Relaxed structures: In2GaAlS6

Biaxial strain was applied to In2GaAlS6 in the (010) plane. Positive strain is tensile. Indices refer to the conventional cell of the ordered crystal (Cm). The atoms and the rest of the lattice relaxed, so that the only stress is the imposed one.

In2GaAlS6 (Cm), +1% biaxial strain in the (010) plane, relaxed in PBEsol (GPAW):
{"group": "Cm", "cell": {"a": 13.16, "b": 3.646, "c": 10.097, "beta": 113.82}, "sites": [["Al", "2a", 0.1819, 0.5, 0.3467], ["Ga", "2a", 0.3674, 0, 0.5869], ["In", "2a", 0.1141, 0, 0.8965], ["In", "2a", 0.3602, 0.5, 0.1501], ["S", "2a", 0.1759, 0, 0.4956], ["S", "2a", 0.2104, 0, 0.176], ["S", "2a", 0.2442, 0.5, 0.8811], ["S", "2a", 0.388, 0.5, 0.4565], ["S", "2a", 0.4616, 0, 0.8295], ["S", "2a", 0.4963, 0, 0.181]]}

In2GaAlS6 (Cm), +2% biaxial strain in the (010) plane, relaxed in PBEsol (GPAW):
{"group": "Cm", "cell": {"a": 13.291, "b": 3.636, "c": 10.196, "beta": 113.82}, "sites": [["Al", "2a", 0.3179, 0, 0.6553], ["Ga", "2a", 0.1327, 0.5, 0.4151], ["In", "2a", 0.1392, 0, 0.8481], ["In", "2a", 0.3861, 0.5, 0.1011], ["S", "2a", 0.004, 0.5, 0.8178], ["S", "2a", 0.0382, 0.5, 0.174], ["S", "2a", 0.1126, 0, 0.5449], ["S", "2a", 0.256, 0, 0.1138], ["S", "2a", 0.2906, 0.5, 0.8235], ["S", "2a", 0.3227, 0.5, 0.5064]]}

In2GaAlS6 (Cm), +3% biaxial strain in the (010) plane, relaxed in PBEsol (GPAW):
{"group": "Cm", "cell": {"a": 13.421, "b": 3.628, "c": 10.296, "beta": 113.82}, "sites": [["Al", "2a", 0.3179, 0, 0.6573], ["Ga", "2a", 0.1327, 0.5, 0.4173], ["In", "2a", 0.1386, 0, 0.846], ["In", "2a", 0.3862, 0.5, 0.0989], ["S", "2a", 0.0045, 0.5, 0.8163], ["S", "2a", 0.0377, 0.5, 0.1778], ["S", "2a", 0.1132, 0, 0.5466], ["S", "2a", 0.2561, 0, 0.1085], ["S", "2a", 0.2918, 0.5, 0.823], ["S", "2a", 0.3213, 0.5, 0.5082]]}

In2GaAlS6 (Cm), +3% biaxial strain in the (010) plane, other dimensions held, relaxed in PBEsol (GPAW):
{"group": "Cm", "cell": {"a": 13.421, "b": 3.657, "c": 10.296, "beta": 113.82}, "sites": [["Al", "2a", 0.3185, 0, 0.6576], ["Ga", "2a", 0.1328, 0.5, 0.4182], ["In", "2a", 0.1384, 0, 0.8446], ["In", "2a", 0.3853, 0.5, 0.0988], ["S", "2a", 0.0051, 0.5, 0.8156], ["S", "2a", 0.0365, 0.5, 0.179], ["S", "2a", 0.1142, 0, 0.5473], ["S", "2a", 0.2555, 0, 0.1072], ["S", "2a", 0.2923, 0.5, 0.8231], ["S", "2a", 0.3213, 0.5, 0.5087]]}
